Relaxed structures from a DFT study of interstitial W in Y3Al5O12 (Ia-3d)

They can include metastable forms and reference structures, such as a clean host or a free molecule. Learned potentials proposed many of the starting structures, and made any amorphous part.

A periodic cell (Al20O48WY12, charge +4, atomic moments summing to 1.9 μB), relaxed in r2SCAN:
81
Lattice="6.0052 6.0052 -6.0052 6.0052 6.0052 6.0052 6.0052 -6.0052 -6.0052" pbc="T T T"
O 11.602 0.619 -10.179
Al 9.028 -2.915 -8.961
Al 10.451 0.019 -8.971
O 13.196 2.394 -8.595
O 9.312 1.242 -8.385
Al 11.954 3.031 -7.51
O 8.457 3.623 -7.223
O 7.757 -0.353 -6.668
O 6.607 -4.291 -6.386
O 11.313 1.82 -6.406
O 12.547 4.24 -6.348
Al 8.932 -1.479 -6.01
Al 6.035 -0.017 -6.023
Al 11.848 0.006 -6.005
Y 8.957 1.484 -5.991
Y 14.952 4.524 -5.993
Al 17.806 6.023 -5.894
O 6.61 1.818 -5.658
Al 9.182 4.519 -5.747
O 7.779 5.614 -5.53
O 10.124 -0.348 -5.402
O 13.752 6.38 -5.332
O 8.335 -2.583 -4.763
O 14.414 2.41 -4.756
O 9.618 3.289 -4.697
Y 6.006 -2.996 -4.514
Al 5.995 3.018 -4.49
Y 11.889 3.039 -4.479
O 12.184 0.716 -4.252
O 11.473 5.412 -4.282
O 6.426 -0.588 -4.232
O 8.615 1.224 -3.594
O 15.336 4.805 -3.598
O 9.297 7.228 -3.584
O 7.21 3.65 -3.375
O 4.776 2.413 -3.343
O 13.224 8.497 -3.314
Y 4.662 0.05 -3.088
Al 8.953 -2.936 -3
Al 7.528 0.006 -2.978
Y 10.478 0.026 -3.006
Y 7.434 6.021 -2.964
Al 10.445 6.017 -2.987
Y 13.443 6.014 -3.002
Al 8.962 2.963 -2.94
O 4.748 -2.354 -2.68
O 13.211 3.586 -2.674
O 2.569 1.204 -2.561
O 10.744 2.411 -2.563
O 9.299 4.827 -2.359
O 8.618 -1.206 -2.347
O 6.378 0.605 -1.768
O 5.611 5.445 -1.764
O 11.576 6.62 -1.789
W 2.009 -0.466 -1.686
Y 5.999 3.031 -1.481
Al 12.02 2.971 -1.497
Y 11.868 8.946 -1.503
O 9.608 8.7 -1.258
O 8.333 2.626 -1.198
O 3.563 3.359 -1.179
O 4.072 -0.315 -0.739
O 10.124 0.37 -0.557
O 11.426 4.205 -0.367
O 7.812 6.387 -0.247
Y 9.068 4.45 -0.088
Al 9.165 7.522 -0.129
Al 6.041 0.048 0.005
Al 8.93 1.51 0.026
Y 3.092 1.621 0.193
O 5.406 1.797 0.397
O 6.559 4.265 0.365
O 11.315 10.219 0.418
O 10.263 6.378 0.608
O 9.57 2.664 1.206
Al 6.005 3.061 1.518
Al 7.883 6.658 1.778
O 8.55 5.015 2.341
O 4.734 3.607 2.604
Al 9.031 2.946 2.945
O 6.158 5.299 4.321

A periodic cell (Al40O96WY24, charge +4, atomic moments summing to 1.9 μB), relaxed in r2SCAN:
161
Lattice="0 0 -12.0104 0 12.0104 0 12.0104 0 0" pbc="T T T"
Al 5.99 0.025 -12.004
Al 9.014 1.523 -11.972
O 0.618 7.811 -11.68
O 5.363 1.806 -11.635
O 6.615 4.227 -11.626
O 7.771 0.413 -11.401
O 4.216 5.624 -11.395
O 10.22 6.393 -11.413
O 1.778 11.664 -11.404
O 11.418 10.374 -11.257
O 2.395 3.352 -10.788
O 8.357 8.613 -10.811
O 3.597 9.379 -10.786
O 9.609 2.687 -10.745
Y 0.039 3.13 -10.68
Al 5.953 3.03 -10.517
Al 0.09 8.909 -10.472
Y 5.991 9.007 -10.506
O 0.333 5.444 -10.271
O 11.636 0.746 -10.201
O 6.355 6.602 -10.209
O 5.679 11.399 -10.217
O 9.222 10.735 -9.707
Al 10.843 11.212 -9.731
O 3.427 1.177 -9.614
O 8.657 4.815 -9.578
O 2.67 7.2 -9.624
O 7.146 2.413 -9.375
O 4.74 3.646 -9.36
O 10.808 8.442 -9.371
O 1.263 9.57 -9.344
Al 3.076 2.912 -9.063
Al 8.809 3.073 -9.054
Al 1.461 6.101 -9.096
Y 4.533 6.009 -9.023
Al 7.488 6.016 -8.993
Y 10.47 6.075 -9.022
Al 3.054 8.976 -8.986
Al 8.927 8.978 -9.007
Y 1.673 11.885 -9.048
Al 4.577 11.99 -8.994
Y 7.53 11.999 -8.997
O 1.189 2.254 -8.638
O 11.082 3.609 -8.569
O 4.796 8.369 -8.631
O 7.196 9.606 -8.622
O 9.373 1.331 -8.425
O 2.241 4.634 -8.414
O 8.625 7.228 -8.404
O 3.445 10.77 -8.388
W 11.259 1.499 -8.265
O 11.571 11.396 -8.09
O 5.657 0.624 -7.777
Al 0.714 3.793 -7.837
O 6.368 5.378 -7.793
O 0.36 6.579 -7.808
Y 5.969 2.998 -7.473
Y 0.012 8.949 -7.47
Al 5.996 8.992 -7.491
O 3.526 2.655 -7.235
O 8.408 3.372 -7.232
O 2.404 8.625 -7.219
O 9.625 9.378 -7.249
O 4.192 6.33 -6.655
O 1.739 0.315 -6.607
O 10.249 5.642 -6.624
O 7.802 11.653 -6.626
O 11.44 1.675 -6.383
O 6.604 7.776 -6.37
O 5.399 10.217 -6.37
O 0.695 4.283 -6.221
Al 2.964 1.482 -6.013
Al 9.035 4.508 -6.019
Al 6.019 5.999 -6.004
Al 3.02 7.497 -6.005
Y 8.991 7.511 -5.988
Y 3.042 10.486 -5.983
Al 9.021 10.51 -6.032
Al 5.989 11.997 -6.004
Y 8.871 1.503 -5.873
Al 12.007 6.041 -5.928
Y 3.078 4.513 -5.829
Al 0.049 11.946 -5.805
O 0.569 10.203 -5.654
O 6.598 1.789 -5.618
O 5.4 4.209 -5.619
O 11.405 7.793 -5.625
O 4.202 0.369 -5.427
O 7.806 5.626 -5.41
O 1.801 6.404 -5.357
O 10.235 11.649 -5.41
O 2.392 2.591 -4.771
O 9.629 3.361 -4.803
O 3.617 8.632 -4.79
O 8.411 9.392 -4.803
Al 5.999 3.001 -4.475
Y 11.999 3.017 -4.53
Y 6.013 9.006 -4.496
Al 11.993 9.002 -4.486
O 11.623 5.412 -4.195
O 5.624 6.599 -4.226
O 6.364 11.415 -4.225
O 0.366 0.596 -4.145
O 8.621 1.216 -3.596
O 3.377 4.783 -3.583
O 9.371 7.241 -3.603
O 2.616 10.79 -3.615
O 4.779 2.391 -3.359
O 7.227 3.601 -3.364
O 1.198 8.416 -3.353
O 10.793 9.639 -3.366
Al 7.476 0.005 -2.998
Y 10.475 0.007 -2.968
Al 2.995 2.98 -2.989
Al 9.006 3.019 -2.988
Y 1.496 6.011 -2.992
Al 4.508 6.012 -2.988
Y 7.498 6.01 -3.012
Al 10.493 6.025 -2.995
Al 3.008 9.009 -3.005
Al 9.006 9.018 -3.017
Al 1.509 11.987 -2.952
Y 4.502 12.008 -3.008
O 10.778 2.381 -2.656
O 1.208 3.616 -2.678
O 7.227 8.417 -2.622
O 4.781 9.617 -2.636
O 2.627 1.199 -2.361
O 9.371 4.799 -2.398
O 3.366 7.224 -2.392
O 8.62 10.808 -2.398
O 6.36 0.616 -1.779
O 5.637 5.398 -1.781
O 11.633 6.648 -1.795
O 0.351 11.372 -1.741
Al 11.994 3.026 -1.576
Y 6.01 3.008 -1.501
Y 0.013 9.01 -1.53
Al 5.988 9.004 -1.507
O 8.429 2.636 -1.2
O 3.592 3.373 -1.216
O 9.656 8.686 -1.191
O 2.385 9.393 -1.215
O 1.776 5.635 -0.598
O 7.79 6.384 -0.615
O 4.217 11.643 -0.591
O 10.235 0.348 -0.525
O 0.604 1.829 -0.425
O 11.388 4.245 -0.443
O 5.392 7.792 -0.366
O 6.583 10.234 -0.377
Al 0.055 0.094 -0.077
Al 11.988 6.038 -0.053
Y 8.829 10.502 -0.079
Y 3.045 1.501 -0.042
Al 3.002 4.507 -0.008
Y 8.982 4.53 -0.04
Al 6.006 6.007 -0.007
Y 3.045 7.508 -0.047
Al 9.005 7.519 -0.018
Al 3.009 10.509 -0.001

A periodic cell (Al40O96WY24, charge +2, atomic moments summing to 1.8 μB), relaxed in r2SCAN:
161
Lattice="0 0 -12.0104 0 12.0104 0 12.0104 0 0" pbc="T T T"
Al 5.991 0.021 -12.007
Al 9.015 1.497 -11.992
Al 2.999 4.489 -11.998
O 0.643 7.749 -11.702
O 5.373 1.798 -11.641
O 6.617 4.216 -11.641
O 7.77 0.388 -11.426
O 4.22 5.616 -11.405
O 10.237 6.386 -11.398
O 11.409 10.235 -11.362
O 1.807 11.63 -11.449
O 9.595 2.636 -10.763
O 2.392 3.353 -10.771
O 8.354 8.589 -10.826
O 3.628 9.359 -10.806
Y 0.023 3.05 -10.543
Al 5.976 3.018 -10.516
Al 0.115 8.828 -10.487
Y 5.99 8.99 -10.508
O 11.699 0.562 -10.333
O 0.348 5.396 -10.206
O 6.363 6.592 -10.224
O 5.658 11.406 -10.228
O 9.221 10.706 -9.756
Al 10.874 11.078 -9.812
O 3.396 1.202 -9.597
O 8.656 4.802 -9.593
O 2.639 7.186 -9.619
O 7.176 2.428 -9.38
O 4.771 3.615 -9.369
O 10.812 8.43 -9.384
O 1.299 9.52 -9.403
Y 1.651 11.872 -9.086
Al 4.561 -0.001 -8.999
Al 3.029 2.989 -9.002
Al 8.888 3.048 -9.001
Al 1.504 5.994 -9.001
Y 4.501 5.978 -9.009
Al 7.489 6.001 -9.004
Y 10.495 6.032 -9
Al 3.053 8.954 -9.002
Al 8.928 8.961 -9.021
Y 7.546 12.005 -8.995
O 1.145 2.344 -8.593
O 4.794 8.365 -8.632
O 7.195 9.591 -8.633
O 10.821 3.505 -8.546
W 11.19 1.282 -8.401
O 2.578 4.744 -8.386
O 8.634 7.212 -8.411
O 3.441 10.767 -8.4
O 9.201 1.298 -8.292
O 11.632 11.187 -8.202
O 5.66 0.616 -7.781
O 6.364 5.404 -7.787
O 0.37 6.618 -7.79
Y 5.991 3.002 -7.492
Y 0.032 8.975 -7.492
Al 5.991 8.997 -7.495
Al 0.152 3.258 -7.402
O 9.607 9.378 -7.262
O 3.574 2.634 -7.213
O 8.36 3.435 -7.195
O 2.41 8.641 -7.213
O 1.74 0.357 -6.611
O 10.251 5.641 -6.605
O 4.22 6.378 -6.607
O 7.783 11.632 -6.588
O 11.443 1.917 -6.351
O 6.618 7.799 -6.363
O 5.384 10.22 -6.373
O 0.706 4.349 -6.248
Al 2.974 1.5 -6
Y 8.913 1.533 -5.958
Al 9.011 4.534 -5.985
Al 6.013 6.016 -5.999
Al 0.016 6.079 -5.951
Al 3.025 7.521 -5.99
Y 9.001 7.527 -6
Y 3.022 10.506 -5.997
Al 9.037 10.527 -6.045
Al 5.998 12.003 -6.006
Al 0.047 0.038 -5.863
Y 3.046 4.528 -5.943
O 0.565 10.259 -5.662
O 6.598 1.788 -5.619
O 5.402 4.225 -5.626
O 11.405 7.825 -5.625
O 10.264 11.691 -5.473
O 4.198 0.371 -5.414
O 7.799 5.664 -5.384
O 1.803 6.436 -5.352
O 2.374 2.624 -4.779
O 9.611 3.393 -4.771
O 3.614 8.66 -4.781
O 8.44 9.405 -4.805
Al 5.996 3.009 -4.491
Y 6.009 9.02 -4.503
Al 12.001 9.045 -4.499
Y 11.987 3.062 -4.447
O 0.363 0.628 -4.16
O 11.631 5.433 -4.198
O 5.628 6.62 -4.213
O 6.353 11.408 -4.22
O 8.633 1.216 -3.604
O 3.37 4.79 -3.599
O 9.379 7.242 -3.604
O 2.615 10.801 -3.61
O 4.777 2.4 -3.369
O 7.219 3.606 -3.365
O 1.193 8.432 -3.359
O 10.796 9.654 -3.366
Y 4.499 0.006 -3.005
Al 7.481 0.012 -3.014
Y 10.477 0.015 -2.985
Al 2.997 3.002 -2.996
Al 8.999 3.018 -2.987
Y 1.502 6.016 -2.996
Al 4.503 6.008 -2.997
Y 7.5 6.012 -3.003
Al 10.497 6.026 -2.989
Al 3.001 9.015 -3.002
Al 9.01 9.017 -3.026
Al 1.507 12.008 -2.971
O 10.787 2.397 -2.618
O 1.207 3.632 -2.635
O 7.228 8.421 -2.632
O 4.778 9.616 -2.631
O 2.627 1.215 -2.375
O 9.376 4.8 -2.391
O 3.362 7.223 -2.398
O 8.616 10.804 -2.414
O 6.364 0.616 -1.79
O 5.634 5.396 -1.787
O 11.638 6.625 -1.784
O 0.359 11.374 -1.768
Y 6.005 3.006 -1.501
Al 12.004 3.034 -1.512
Y 0.004 8.999 -1.517
Al 5.986 8.994 -1.511
O 8.422 2.628 -1.208
O 3.599 3.367 -1.21
O 9.644 8.658 -1.213
O 2.387 9.373 -1.217
O 10.229 0.322 -0.573
O 1.782 5.608 -0.599
O 7.801 6.364 -0.621
O 4.227 11.642 -0.611
O 0.624 1.818 -0.411
O 11.382 4.227 -0.379
O 5.399 7.778 -0.377
O 6.579 10.223 -0.382
Al 0.069 0.08 -0.1
Y 8.828 10.482 -0.099
Y 3.037 1.505 -0.011
Y 9.002 4.501 -0.004
Al 6.011 5.995 -0.003
Al 12.006 5.985 -0.023
Y 3.036 7.48 -0.026
Al 9.016 7.495 -0.021
Al 3.035 10.49 -0.02

A periodic cell (Al40O96WY24), relaxed in r2SCAN:
161
Lattice="0 0 -12.0104 0 12.0104 0 12.0104 0 0" pbc="T T T"
Y 2.999 7.506 -12.007
O 0.616 7.795 -11.665
O 11.383 10.161 -11.691
O 1.783 11.715 -11.675
O 5.486 1.778 -11.626
O 6.606 4.225 -11.644
O 7.795 0.345 -11.395
O 4.231 5.647 -11.405
O 10.217 6.399 -11.406
O 9.526 2.618 -10.786
O 2.668 3.298 -10.791
O 8.393 8.63 -10.788
O 3.59 9.397 -10.798
W 1.501 1.501 -10.509
Al 6.03 3.017 -10.495
Y 11.687 3.325 -10.509
Y 6.004 9.008 -10.509
Al 11.996 8.982 -10.523
O 11.715 0.335 -10.227
O 0.384 5.486 -10.232
O 6.383 6.62 -10.23
O 5.616 11.422 -10.22
O 8.614 4.795 -9.612
O 2.658 7.217 -9.623
O 9.365 10.782 -9.613
O 7.218 2.387 -9.353
O 10.787 8.407 -9.373
O 1.224 9.526 -9.392
O 3.298 1.219 -9.342
O 4.851 3.629 -9.327
Y 7.506 0.003 -9.012
Al 8.96 3.008 -8.978
Al 1.516 6.03 -8.993
Y 4.532 6.027 -8.998
Al 7.502 6.018 -9.006
Y 10.487 6.038 -9.004
Al 3.033 8.96 -9.002
Al 8.998 9.011 -9.003
Al 4.5 11.994 -8.966
Al 10.513 11.969 -8.992
Al 3.093 3.093 -8.917
O 1.22 2.667 -8.712
Y 1.501 11.687 -8.685
O 4.813 8.367 -8.641
O 7.21 9.62 -8.641
O 10.693 3.652 -8.529
O 9.397 1.212 -8.42
O 2.683 4.851 -8.381
O 8.63 7.229 -8.4
O 3.481 10.693 -8.358
O 5.648 0.605 -7.78
O 6.386 5.419 -7.78
O 0.365 6.606 -7.785
O 11.532 11.361 -7.691
Y 6.027 3.011 -7.478
Al 11.995 3.044 -7.511
Al 6.008 9.005 -7.502
Y 12.006 8.974 -7.484
O 3.629 2.683 -7.159
O 8.366 3.369 -7.197
O 2.398 8.614 -7.215
O 9.598 9.364 -7.213
O 10.216 5.648 -6.595
O 4.23 6.387 -6.591
O 7.802 11.643 -6.618
O 1.778 0.384 -6.524
O 11.422 1.79 -6.395
O 0.605 4.231 -6.363
O 6.62 7.794 -6.372
O 5.415 10.215 -6.362
Al 3.017 1.516 -5.98
Y 9.008 1.501 -6.006
Y 3.012 4.532 -5.983
Al 9.005 4.508 -6.002
Al 6.012 6.012 -5.998
Al 12.005 6.002 -5.996
Al 3.004 7.502 -5.992
Y 9.002 7.506 -5.999
Y 3.006 10.487 -5.972
Al 9.004 10.505 -6.003
Al 6.014 12.005 -6.009
Al 11.98 12.005 -5.958
O 6.62 1.78 -5.628
O 5.419 4.23 -5.623
O 11.402 7.783 -5.627
O 0.604 10.217 -5.611
O 4.225 0.366 -5.404
O 7.794 5.638 -5.391
O 1.78 6.382 -5.391
O 10.2 11.644 -5.364
O 2.387 2.657 -4.793
O 9.62 3.369 -4.8
O 3.61 8.63 -4.781
O 8.393 9.375 -4.791
Y 0.003 2.999 -4.504
Al 6.018 3.004 -4.508
Y 6.011 9.002 -4.504
Al 12.008 8.995 -4.499
O 0.344 0.615 -4.215
O 11.643 5.392 -4.207
O 5.638 6.619 -4.216
O 6.382 11.403 -4.227
O 8.63 1.222 -3.617
O 3.368 4.813 -3.644
O 9.374 7.219 -3.617
O 2.637 10.788 -3.603
O 4.795 2.398 -3.396
O 7.23 3.61 -3.38
O 1.222 8.393 -3.38
O 10.782 9.594 -3.384
Al 3.008 3.033 -3.05
Al 9.011 3.007 -3.012
Y 1.501 6.004 -3.002
Al 4.508 6.008 -3.004
Y 7.506 6.011 -3.009
Al 10.505 6.007 -3.006
Al 3.007 8.998 -2.999
Al 9 9 -3.01
Al 1.486 11.996 -3.028
Y 4.526 12.007 -3.036
Al 7.511 12.009 -3.016
Y 10.48 12.001 -3.024
O 10.782 2.398 -2.644
O 1.212 3.59 -2.613
O 7.219 8.393 -2.635
O 4.797 9.598 -2.646
O 2.618 1.224 -2.484
O 9.364 4.797 -2.412
O 3.369 7.21 -2.39
O 8.626 10.782 -2.416
O 6.399 0.604 -1.793
O 5.649 5.414 -1.795
O 11.644 6.646 -1.81
O 0.319 11.384 -1.849
Y 6.038 3.006 -1.523
Al 11.969 3.018 -1.497
Al 6.007 9.004 -1.506
Y 12.001 8.985 -1.529
O 3.652 3.481 -1.317
O 8.406 2.636 -1.222
O 9.594 8.626 -1.228
O 2.397 9.365 -1.228
O 10.161 0.319 -0.626
O 1.79 5.615 -0.588
O 7.783 6.382 -0.608
O 4.319 11.532 -0.649
O 11.36 4.32 -0.478
O 5.392 7.802 -0.367
O 6.646 10.2 -0.366
Y 3.325 1.501 -0.323
O 0.335 1.783 -0.295
Al 11.919 11.919 -0.09
Al 8.982 1.486 -0.014
Al 3.044 4.5 -0.015
Y 8.975 4.526 -0.003
Al 6.002 6.014 -0.005
Al 12.005 6.053 -0.03
Al 8.994 7.511 -0.001
Al 3.018 10.513 -0.041
Y 8.985 10.48 -0.009
Al 6.052 11.98 -0.005

A periodic cell (Al40O96WY24, charge +1, atomic moments summing to 1 μB), relaxed in r2SCAN:
161
Lattice="0 0 -12.0104 0 12.0104 0 12.0104 0 0" pbc="T T T"
Y 2.999 7.503 -12.006
O 0.613 7.798 -11.661
O 11.397 10.177 -11.679
O 1.795 11.712 -11.663
O 5.442 1.788 -11.647
O 6.61 4.224 -11.649
O 7.793 0.364 -11.404
O 4.223 5.635 -11.402
O 10.215 6.392 -11.406
O 9.571 2.64 -10.796
O 2.584 3.282 -10.796
O 8.392 8.637 -10.791
O 3.592 9.399 -10.792
Al 6.019 3.014 -10.508
Y 11.741 3.346 -10.516
Y 6.009 9.007 -10.511
Al 11.994 8.983 -10.519
W 1.502 1.42 -10.427
O 11.711 0.373 -10.229
O 0.371 5.492 -10.227
O 6.378 6.618 -10.232
O 5.615 11.431 -10.23
O 8.625 4.801 -9.62
O 2.655 7.219 -9.62
O 9.369 10.789 -9.617
O 3.302 1.222 -9.381
O 7.22 2.395 -9.373
O 10.784 8.405 -9.372
O 1.219 9.523 -9.374
O 4.833 3.621 -9.346
Y 7.507 0.01 -9.018
Al 8.968 3.014 -8.99
Al 1.511 6.037 -8.991
Y 4.53 6.027 -8.999
Al 7.5 6.015 -9.012
Y 10.477 6.055 -8.988
Al 3.043 8.95 -8.998
Al 8.993 9.016 -9.004
Al 4.507 11.99 -8.973
Al 10.507 11.976 -8.988
Al 3.086 3.107 -8.919
O 1.208 2.655 -8.71
O 10.712 3.66 -8.561
O 4.815 8.367 -8.64
O 7.21 9.627 -8.641
Y 1.502 11.618 -8.615
O 9.398 1.222 -8.429
O 2.672 4.85 -8.388
O 8.623 7.233 -8.402
O 3.484 10.697 -8.35
O 5.645 0.608 -7.786
O 6.385 5.41 -7.787
O 0.362 6.612 -7.781
O 11.529 11.352 -7.694
Y 6.029 3.014 -7.489
Al 11.983 3.044 -7.506
Y 11.98 8.939 -7.47
Al 6.012 9.006 -7.501
O 3.616 2.67 -7.174
O 8.376 3.369 -7.207
O 2.4 8.624 -7.209
O 9.598 9.361 -7.212
O 10.215 5.648 -6.598
O 4.228 6.383 -6.597
O 7.803 11.644 -6.625
O 1.784 0.366 -6.52
O 11.421 1.784 -6.397
O 0.601 4.227 -6.364
O 6.621 7.792 -6.373
O 5.415 10.215 -6.358
Al 3.019 1.512 -5.98
Y 9.004 1.503 -6.005
Y 3.011 4.528 -5.986
Al 9.006 4.506 -6.003
Al 6.011 6.009 -6
Al 12.004 5.994 -5.988
Al 3.004 7.498 -5.992
Y 8.995 7.504 -5.994
Al 9.002 10.504 -6.003
Al 6.021 12.006 -6.014
Y 3.033 10.473 -5.936
Al 11.971 12.001 -5.947
O 6.621 1.783 -5.635
O 5.413 4.225 -5.63
O 11.399 7.776 -5.616
O 0.603 10.212 -5.621
O 4.229 0.365 -5.402
O 7.792 5.634 -5.393
O 1.78 6.379 -5.392
O 10.198 11.643 -5.364
O 2.39 2.653 -4.795
O 9.626 3.37 -4.799
O 3.614 8.619 -4.773
O 8.392 9.375 -4.789
Y 0.004 2.998 -4.501
Al 6.019 3.003 -4.511
Y 6.018 8.996 -4.502
Al 12.009 8.995 -4.495
O 0.348 0.612 -4.217
O 11.643 5.387 -4.205
O 5.64 6.618 -4.217
O 6.39 11.405 -4.23
O 8.636 1.224 -3.615
O 3.37 4.811 -3.643
O 9.374 7.22 -3.615
O 2.641 10.783 -3.609
O 4.798 2.399 -3.389
O 7.234 3.612 -3.385
O 1.223 8.394 -3.376
O 10.785 9.6 -3.38
Al 3.013 3.037 -3.059
Y 4.536 11.992 -3.052
Al 7.513 0.004 -3.013
Al 9.016 3.008 -3.012
Y 1.501 6.005 -3.003
Al 4.509 6.008 -3.005
Y 7.507 6.013 -3.012
Al 10.504 6.008 -3.006
Al 3.01 8.991 -2.992
Al 9.002 9.003 -3.006
Al 1.492 11.993 -3.035
Y 10.483 12.002 -3.024
O 10.791 2.394 -2.633
O 1.22 3.586 -2.613
O 7.221 8.395 -2.632
O 4.798 9.601 -2.645
O 2.631 1.219 -2.491
O 9.364 4.797 -2.41
O 3.37 7.208 -2.385
O 8.629 10.789 -2.408
O 6.388 0.613 -1.798
O 5.649 5.412 -1.795
O 11.643 6.646 -1.809
O 0.331 11.391 -1.847
Y 6.05 3.023 -1.53
Al 11.984 3.013 -1.493
Al 6.008 9.005 -1.504
Y 12.002 8.988 -1.525
O 3.648 3.469 -1.307
O 8.404 2.641 -1.222
O 9.601 8.633 -1.222
O 2.401 9.367 -1.225
O 4.301 11.564 -0.658
O 10.18 0.338 -0.618
O 1.783 5.615 -0.584
O 7.78 6.387 -0.609
O 11.366 4.31 -0.467
O 5.387 7.801 -0.367
O 6.637 10.209 -0.367
Y 3.272 1.508 -0.343
O 0.419 1.788 -0.279
Al 11.928 11.922 -0.104
Al 8.994 1.5 -0.011
Al 3.029 4.496 -0.01
Y 8.963 4.532 -0.021
Al 5.997 6.015 -0.006
Al 12.001 6.061 -0.035
Al 8.995 7.514 -0.001
Al 3.03 10.508 -0.041
Y 8.984 10.491 -0.011
Al 6.045 11.992 -0.012

A periodic cell (Al40O96WY24, charge +3, atomic moments summing to 2.8 μB), relaxed in r2SCAN:
161
Lattice="0 0 -12.0104 0 12.0104 0 12.0104 0 0" pbc="T T T"
Al 5.997 0.021 -12.002
Al 9.017 1.513 -11.979
O 0.62 7.806 -11.681
O 5.366 1.803 -11.641
O 6.609 4.224 -11.63
O 7.775 0.405 -11.408
O 4.216 5.625 -11.397
O 10.221 6.385 -11.41
O 1.789 11.66 -11.415
O 11.404 10.353 -11.274
O 2.406 3.353 -10.796
O 8.354 8.603 -10.814
O 3.606 9.378 -10.788
O 9.611 2.669 -10.749
Y 0.043 3.107 -10.666
Al 5.947 3.028 -10.52
Al 0.083 8.904 -10.473
Y 5.997 9.009 -10.501
O 11.648 0.713 -10.263
O 0.345 5.448 -10.271
O 6.357 6.589 -10.207
O 5.682 11.393 -10.22
O 9.222 10.72 -9.715
Al 10.838 11.219 -9.742
O 3.442 1.175 -9.624
O 8.66 4.788 -9.583
O 2.674 7.207 -9.628
O 7.134 2.415 -9.381
O 4.739 3.65 -9.363
O 10.807 8.428 -9.37
O 1.264 9.564 -9.354
Al 3.076 2.907 -9.06
Al 1.465 6.11 -9.091
Y 1.659 11.906 -9.052
Y 7.554 0 -8.975
Al 8.817 3.026 -9.039
Y 4.529 6.002 -9.018
Al 7.494 5.994 -8.995
Y 10.475 6.041 -9.014
Al 3.052 8.983 -8.988
Al 8.928 8.965 -9.008
Al 4.582 11.984 -8.996
O 1.256 2.29 -8.645
O 11.11 3.635 -8.574
O 4.794 8.37 -8.632
O 7.199 9.592 -8.622
O 9.289 1.317 -8.354
O 2.267 4.661 -8.402
O 8.629 7.208 -8.408
O 3.438 10.773 -8.39
W 11.287 1.501 -8.284
O 11.576 11.378 -8.107
O 5.658 0.618 -7.775
Al 0.734 3.796 -7.836
O 6.363 5.382 -7.792
O 0.362 6.584 -7.805
Y 5.983 2.995 -7.473
Y 0.006 8.972 -7.472
Al 5.994 8.993 -7.492
O 3.553 2.662 -7.228
O 8.394 3.411 -7.235
O 2.402 8.627 -7.219
O 9.615 9.367 -7.247
O 1.741 0.333 -6.608
O 10.251 5.645 -6.611
O 4.195 6.337 -6.649
O 7.793 11.632 -6.601
O 6.602 7.776 -6.371
O 5.394 10.215 -6.369
O 11.356 1.685 -6.285
O 0.708 4.293 -6.219
Al 2.971 1.489 -6.015
Al 9.026 4.514 -6.011
Al 6.017 6.001 -6.003
Al 3.019 7.503 -6.004
Y 8.992 7.506 -5.989
Y 3.034 10.495 -5.983
Al 9.014 10.498 -6.023
Al 6.002 12.002 -6.001
Y 8.949 1.501 -5.946
Al 0.001 6.047 -5.926
Y 3.084 4.515 -5.831
Al 0.031 11.987 -5.814
O 0.575 10.224 -5.657
O 6.605 1.79 -5.624
O 5.405 4.213 -5.614
O 11.411 7.804 -5.626
O 4.203 0.369 -5.424
O 7.801 5.638 -5.404
O 1.806 6.409 -5.352
O 10.238 11.601 -5.391
O 2.4 2.597 -4.772
O 9.603 3.38 -4.79
O 3.615 8.637 -4.789
O 8.406 9.374 -4.798
Y 11.977 3.002 -4.551
Al 6.009 2.996 -4.48
Y 6.014 9.006 -4.497
Al 11.998 9.019 -4.491
O 11.624 5.42 -4.196
O 5.623 6.604 -4.224
O 6.36 11.407 -4.22
O 0.373 0.587 -4.131
O 8.627 1.212 -3.602
O 3.38 4.786 -3.585
O 9.373 7.236 -3.6
O 2.623 10.789 -3.606
O 4.784 2.391 -3.363
O 7.223 3.606 -3.358
O 1.2 8.424 -3.355
O 10.794 9.63 -3.361
Y 4.507 -0.001 -3.008
Al 7.483 0.006 -3.006
Y 10.476 0.007 -2.98
Al 2.994 2.981 -2.994
Al 9.004 3.011 -2.999
Y 1.493 6.003 -2.995
Al 4.509 6.013 -2.988
Y 7.5 6.006 -3.012
Al 10.494 6.02 -2.992
Al 3.008 9.008 -3.005
Al 9.005 9.011 -3.015
Al 1.512 11.984 -2.944
O 10.778 2.384 -2.655
O 1.213 3.619 -2.679
O 7.227 8.408 -2.62
O 4.783 9.611 -2.634
O 2.633 1.199 -2.363
O 9.371 4.797 -2.392
O 3.365 7.223 -2.393
O 8.617 10.799 -2.402
O 6.365 0.612 -1.782
O 5.637 5.401 -1.781
O 11.635 6.643 -1.792
O 0.354 11.362 -1.737
Al 11.999 3.028 -1.579
Y 6.011 3.003 -1.504
Y 0.011 9.01 -1.527
Al 5.991 8.999 -1.507
O 8.427 2.633 -1.2
O 3.598 3.374 -1.222
O 9.652 8.675 -1.192
O 2.389 9.388 -1.214
O 10.23 0.341 -0.551
O 1.78 5.634 -0.603
O 7.791 6.376 -0.613
O 4.225 11.639 -0.595
O 0.616 1.827 -0.439
O 11.393 4.24 -0.436
O 5.395 7.79 -0.363
O 6.587 10.227 -0.378
Al 0.052 0.095 -0.074
Y 8.834 10.497 -0.082
Y 3.048 1.501 -0.045
Al 3.005 4.506 -0.012
Y 8.985 4.517 -0.032
Al 6.007 6.004 -0.006
Al 11.991 6.03 -0.05
Y 3.046 7.506 -0.044
Al 9.006 7.509 -0.017
Al 3.015 10.507 -0.003
